Relaxed structures: Al8As7Sb

Biaxial strain was applied to Al8As7Sb in the (001) plane. Positive strain is tensile. Indices refer to the conventional cell of the ordered crystal (Pm). On the hexagonal axes of the simpler crystal in which As and Sb aren't told apart, (001) is of the type {10-12}. The atoms and the rest of the lattice relaxed, so that the only stress is the imposed one.

Al8As7Sb (Pm), -1% biaxial strain in the (001) plane, relaxed in PBEsol (VASP):
{"group": "Pm", "cell": {"a": 9.573, "b": 4.011, "c": 9.753, "beta": 92.96}, "sites": [["Al", "1a", 0.3326, 0, 0.6628], ["Al", "1a", 0.4165, 0, 0.0648], ["Al", "1a", 0.8293, 0, 0.1672], ["Al", "1a", 0.9189, 0, 0.5886], ["Al", "1b", 0.0812, 0.5, 0.9166], ["Al", "1b", 0.1514, 0.5, 0.3366], ["Al", "1b", 0.5945, 0.5, 0.4282], ["Al", "1b", 0.6679, 0.5, 0.8331], ["As", "1a", 0.143, 0, 0.4814], ["As", "1a", 0.2254, 0, 0.8874], ["As", "1a", 0.6498, 0, 0.9755], ["As", "1a", 0.7376, 0, 0.4], ["As", "1b", 0.4807, 0.5, 0.6488], ["As", "1b", 0.8958, 0.5, 0.7309], ["As", "1b", 0.9749, 0.5, 0.1433], ["Sb", "1b", 0.3966, 0.5, 0.2307]]}

Al8As7Sb (Pm), +1% biaxial strain in the (001) plane, relaxed in PBEsol (VASP):
{"group": "Pm", "cell": {"a": 9.588, "b": 4.092, "c": 9.767, "beta": 92.89}, "sites": [["Al", "1a", 0.0643, 0, 0.4181], ["Al", "1a", 0.1668, 0, 0.8303], ["Al", "1a", 0.5879, 0, 0.92], ["Al", "1a", 0.6628, 0, 0.3333], ["Al", "1b", 0.336, 0.5, 0.1527], ["Al", "1b", 0.4281, 0.5, 0.5952], ["Al", "1b", 0.8325, 0.5, 0.6691], ["Al", "1b", 0.9162, 0.5, 0.0821], ["As", "1a", 0.4017, 0, 0.735], ["As", "1a", 0.4806, 0, 0.1431], ["As", "1a", 0.8894, 0, 0.2236], ["As", "1a", 0.9744, 0, 0.6497], ["As", "1b", 0.1447, 0.5, 0.9727], ["As", "1b", 0.6506, 0.5, 0.4783], ["As", "1b", 0.73, 0.5, 0.8961], ["Sb", "1b", 0.23, 0.5, 0.3967]]}

Al8As7Sb (Pm), +2% biaxial strain in the (001) plane, relaxed in PBEsol (VASP):
{"group": "Pm", "cell": {"a": 9.507, "b": 4.132, "c": 9.863, "beta": 92.83}, "sites": [["Al", "1a", 0.064, 0, 0.4188], ["Al", "1a", 0.1667, 0, 0.8306], ["Al", "1a", 0.5875, 0, 0.9206], ["Al", "1a", 0.6629, 0, 0.3334], ["Al", "1b", 0.3355, 0.5, 0.1534], ["Al", "1b", 0.4282, 0.5, 0.5954], ["Al", "1b", 0.8321, 0.5, 0.6698], ["Al", "1b", 0.9161, 0.5, 0.0824], ["As", "1a", 0.4027, 0, 0.7338], ["As", "1a", 0.48, 0, 0.1432], ["As", "1a", 0.8906, 0, 0.2227], ["As", "1a", 0.9738, 0, 0.6499], ["As", "1b", 0.1455, 0.5, 0.9716], ["As", "1b", 0.6517, 0.5, 0.4772], ["As", "1b", 0.7294, 0.5, 0.8963], ["Sb", "1b", 0.2294, 0.5, 0.3969]]}

Al8As7Sb (Pm), +2% biaxial strain in the (001) plane, other dimensions held, relaxed in PBEsol (VASP):
{"group": "Pm", "cell": {"a": 9.671, "b": 4.132, "c": 9.863, "beta": 93.0}, "sites": [["Al", "1a", 0.0648, 0, 0.4182], ["Al", "1a", 0.1668, 0, 0.8305], ["Al", "1a", 0.5878, 0, 0.9199], ["Al", "1a", 0.6631, 0, 0.3333], ["Al", "1b", 0.3362, 0.5, 0.153], ["Al", "1b", 0.4279, 0.5, 0.595], ["Al", "1b", 0.8325, 0.5, 0.6692], ["Al", "1b", 0.9161, 0.5, 0.0822], ["As", "1a", 0.4015, 0, 0.7348], ["As", "1a", 0.4807, 0, 0.1428], ["As", "1a", 0.8896, 0, 0.2239], ["As", "1a", 0.9744, 0, 0.6495], ["As", "1b", 0.1447, 0.5, 0.9728], ["As", "1b", 0.6502, 0.5, 0.4784], ["As", "1b", 0.7299, 0.5, 0.8959], ["Sb", "1b", 0.2297, 0.5, 0.3965]]}
